Relaxed structures: AlNb2Mo

The crystal structure of AlNb2Mo was changed from Immm to P4/mmm or Fm-3m. The composition was held, and the atoms and the lattice relaxed within each structure's symmetry.

AlNb2Mo (Immm), relaxed in LDA (Quantum ESPRESSO):
{"group": "Immm", "cell": {"a": 3.318, "b": 4.444, "c": 8.754}, "sites": [["Al", "2a", 0, 0, 0], ["Mo", "2c", 0, 0, 0.5], ["Nb", "4j", 0, 0.5, 0.2336]]}

AlNb2Mo (Immm), relaxed in rMS-RPBEl (VASP):
{"group": "Immm", "cell": {"a": 3.366, "b": 4.513, "c": 8.864}, "sites": [["Al", "2a", 0, 0, 0], ["Mo", "2c", 0, 0, 0.5], ["Nb", "4j", 0, 0.5, 0.2341]]}

AlNb2Mo (P4/mmm), relaxed in PBEsol (GPAW):
{"group": "P4/mmm", "cell": {"a": 3.292, "c": 6.075}, "sites": [["Al", "1a", 0, 0, 0], ["Mo", "1b", 0, 0, 0.5], ["Nb", "2h", 0.5, 0.5, 0.2583]]}

AlNb2Mo (Fm-3m), relaxed in r2SCAN (VASP):
{"group": "Fm-3m", "cell": {"a": 6.45}, "sites": [["Al", "4a", 0, 0, 0], ["Mo", "4b", 0, 0, 0.5], ["Nb", "8c", 0.25, 0.25, 0.25]]}

AlNb2Mo (Fm-3m), relaxed in LDA (Quantum ESPRESSO):
{"group": "Fm-3m", "cell": {"a": 6.361}, "sites": [["Al", "4a", 0, 0, 0], ["Mo", "4b", 0, 0, 0.5], ["Nb", "8c", 0.25, 0.25, 0.25]]}

AlNb2Mo (Fm-3m), relaxed in rMS-RPBEl (VASP):
{"group": "Fm-3m", "cell": {"a": 6.449}, "sites": [["Al", "4a", 0, 0, 0], ["Mo", "4b", 0, 0, 0.5], ["Nb", "8c", 0.25, 0.25, 0.25]]}
